Crystal record: MgZnMo2O8 (P2)

This crystal was modelled from MgZnW2O8 (P2; itself made from ZnWO4 by substitution) by replacing W by Mo.

VASP relaxed the cell in PBE, with PBE PAW potentials (O, Mg, Zn, Mo_sv), a 520 eV cutoff, Gaussian smearing of 0.02 eV. A copy was also relaxed with the machine-learned potential PET-OMat-S.

Computing times, on virtual CPUs of a shared server
Method | k-points | One run
PBE (VASP) | 5×4×5 | 3.1 min on 1 CPU
PET-OMat-S | n/a | under 1 s on 1 CPU
One run is the wall time to compute the 12-atom cell from scratch, at fixed geometry with those k-points, plus any analysis of its bands, orbitals and charges, which differs between methods.

The crystal is monoclinic (P2). Its primitive cell in extended XYZ format, in Å:
12
Lattice="4.7374 0 0.0195 0 5.7975 0 -0.0308 0 4.9293" pbc="T T T"
O 3.689 0.623 4.009
O 1.017 0.623 0.94
O 0.995 5.185 3.406
O 3.712 5.185 1.543
O 3.516 2.187 1.74
O 1.19 2.187 3.209
O 1.203 3.634 0.764
O 3.504 3.634 4.185
Mg 2.353 3.924 2.474
Zn 2.369 1.805 0.01
Mo -0.015 1.086 2.465
Mo 0 4.71 0

Mg has 6 O at 2.07 to 2.22 Å; Zn has 6 O at 2.02 to 2.30 Å; Mo has 6 O at 1.79 to 2.20 Å.

At 0 K, PET-OMat-S finds no imaginary vibration in a supercell of 48 atoms.

Property | PBE | PET-OMat-S
Band gap (eV) | 2.36 | n/a
Formation energy (eV/atom) | −2.064 | n/a
Volume per atom (Å³) | 11.28 | 11.29
Bulk modulus (GPa) | n/a | 126
Harmonic-mean electron mass (m_e) | 1.398 | n/a

In PBE the valence edge is mainly O p; the conduction edge is mainly Mo d.